Relaxed structures: Co3Bi2S2

In Co3Bi2S2, every S atom was replaced by P or Te. Each began in the structure of Co3Bi2S2, and the atoms and the lattice relaxed within its symmetry.

Co3Bi2S2 (C2/m), spin-polarized, relaxed in WC (SIESTA):
{"group": "C2/m", "cell": {"a": 10.758, "b": 7.967, "c": 7.736, "beta": 132.42}, "sites": [["Bi", "4i", 0.0005, 0.5, 0.2488], ["Bi", "4i", 0.0061, 0, 0.7466], ["Co", "4e", 0.25, 0.25, 0], ["Co", "4g", 0, 0.2373, 0], ["Co", "4i", 0.2329, 0, 0.2203], ["S", "8j", 0.2335, 0.235, 0.7077]]}

Co3Bi2P2 (C2/m), relaxed in WC (SIESTA):
{"group": "C2/m", "cell": {"a": 10.47, "b": 7.97, "c": 7.548, "beta": 130.7}, "sites": [["Bi", "4i", 0.0042, 0.5, 0.2504], ["Bi", "4i", 0.0085, 0, 0.7389], ["Co", "4e", 0.25, 0.25, 0], ["Co", "4g", 0, 0.2327, 0], ["Co", "4i", 0.2327, 0, 0.2148], ["P", "8j", 0.2328, 0.2355, 0.6943]]}

Co3Bi2Te2 (C2/m), spin-polarized, relaxed in WC (SIESTA):
{"group": "C2/m", "cell": {"a": 10.892, "b": 8.167, "c": 8.657, "beta": 128.97}, "sites": [["Bi", "4i", 0.2192, 0.5, 0.188], ["Bi", "4i", 0.2325, 0, 0.2231], ["Co", "4e", 0.25, 0.25, 0], ["Co", "4g", 0, 0.2415, 0], ["Co", "4i", 0.0511, 0, 0.8431], ["Te", "8j", 0.032, 0.2703, 0.3149]]}
